CuGaSeS (P-4)

This crystal was modelled from CuGaSe2 (I-42d) by making a 2 + 2 superlattice of Se and S (001) planes.

The geometry is from PBE (420 eV cutoff) under symmetry constraints. Values from the machine-learned potential PET-OMAD-S follow a separate relaxation.

Computing times, on virtual CPUs of a shared Intel Xeon (Granite Rapids) server
Method | k-points | One run
PBE | 5×5×2 | 2.1 min on 2 CPUs
PET-OMAD-S | n/a | under 1 s on 1 CPU
One run is the wall time to compute the 16-atom cell from scratch, at fixed geometry with those k-points, plus any analysis of its bands, orbitals and charges, which differs between methods.

The formation energy's elemental references include the S8 molecule.

The crystal is tetragonal (P-4). Its primitive cell in POSCAR format:
CuGaSeS
1.0
5.5165 0 0
0 5.5165 0
0 0 10.9572
Cu Ga S Se
4 4 4 4
Direct
0.5 0 0.2733
0 0.5 0.7267
0 0 0
0.5 0.5 0.5
0 0.5 0.26
0.5 0 0.74
0.5 0.5 0
0 0 0.5
0.7519 0.2523 0.3824
0.2523 0.2481 0.6176
0.7477 0.7519 0.6176
0.2481 0.7477 0.3824
0.2395 0.7468 0.8676
0.7468 0.7605 0.1324
0.2532 0.2395 0.1324
0.7605 0.2532 0.8676

At 0 K, PBE finds no imaginary vibration at the zone centre.

Property | PBE | PET-OMAD-S
Band gap (eV) | 0.35 | n/a
Formation energy (eV/atom) | −0.525 | −0.530
Volume per atom (Å³) | 20.84 | 19.80
Bulk modulus (GPa) | 67 | 74
Harmonic-mean electron mass (m_e) | 0.062 | n/a
Harmonic-mean hole mass (m_e) | 0.18 | n/a
Shear modulus (GPa) | 32 | 31
Debye temperature from elasticity (K) | 310 | 304

In PBE the gap is direct in this ordered cell.